Crystal record: TaRh3B (Pm-3m)

This crystal was built from HfRh3B (Pm-3m) by replacing Hf by Ta.

We optimised the atoms and lattice with plane-wave r2SCAN in VASP, keeping the symmetry. We then ran the hybrid HSE06 (VASP) on the result. For comparison we relaxed it with PBEsol (VASP).

Computing times, on virtual CPUs of a shared AMD EPYC server
Method | k-points | One run
r2SCAN (VASP) | 9×9×9 | not given
r2SCAN (GPAW) | 9×9×9 | 2 min on 4 CPUs
PBEsol (VASP) | 9×9×9 | not given
MVS (VASP) | 9×9×9 | not given
rSCAN (GPAW) | 9×9×9 | 3.3 min on 2 CPUs
HSE06 (VASP) | 8×8×8 | not given
RPA@r2SCAN (VASP) | n/a | not given
PBEsol+DMFT (w2dynamics) | 16×16×16 | not given
One run is the wall time to compute the 5-atom cell from scratch, at fixed geometry with those k-points, plus any analysis of its bands, orbitals and charges, which differs between methods. HSE06 (VASP) takes its exact exchange from every second k-point along each axis. The RPA's time for a cell covers about twenty starts of its program, on the primitive cell and several k-meshes, which count as one run. DMFT's k-points and times are for primitive cells, which can have fewer atoms, and one run covers its bands and all the iterations of its loop.

A machine-learned potential finds that this structure, once disturbed, distorts and gains at least 178 meV per atom. HSE06 tends to make a metal's bands too wide and its moments too large, so a GGA is often nearer to measurement. The density of states is a broadened average over interpolated bands, and can be 20% or more from the value at the Fermi level itself.

The crystal is cubic (Pm-3m). Its primitive cell in extended XYZ format, in Å:
5
Lattice="4.0704 0 0 0 4.0704 0 0 0 4.0704" pbc="T T T"
B 2.035 2.035 2.035
Rh 0 2.035 2.035
Rh 2.035 0 2.035
Rh 2.035 2.035 0
Ta 0 0 0

Formation energy (eV/atom): r2SCAN gives −0.294, PBEsol gives −0.291
Volume per atom (Å³): r2SCAN gives 13.49, PBEsol gives 13.29
Bulk modulus (GPa): r2SCAN gives 263, PBEsol gives 268
Density of states at E_F (states/eV per atom): r2SCAN gives 1.28, HSE06 gives 0.90, PBEsol gives 1.30
Shear modulus (GPa): r2SCAN gives 36, PBEsol gives 47
Highest phonon at Γ (cm⁻¹): PBEsol gives 618

It has no band gap in r2SCAN, and the states at the Fermi level are mainly Rh d and Ta d. It has none in HSE06 either. The machine-learned potential PET-MAD-S 1.6 disagrees on the shear modulus, giving 89 GPa. Local-orbital vdW-DF2 in the program SIESTA disagrees on the volume per atom, giving 14.76 Å³. Dynamical mean-field theory (PBEsol+DMFT in w2dynamics; U = 4.5 eV and J = 0.67 eV on Rh d) describes the paramagnet at 600 K. Such results depend on U and J. The paramagnet is a Fermi liquid. It has a mass enhancement of 1.1 and no large unscreened d moment.

At 0 K, PBEsol finds no imaginary vibration at the zone centre, though the machine-learned potential PET-MAD-S 1.6 finds it unstable, with imaginary vibration in a supercell of 40 atoms (down to 34i cm⁻¹). The RPA's numerical error is about 5 meV per atom in a crystal with a clear gap and 15 in one without, or at times three times that, so it doesn't resolve smaller differences. In RPA@r2SCAN (VASP), at the r2SCAN geometry, this crystal's formation energy from the elements is −0.260 eV/atom.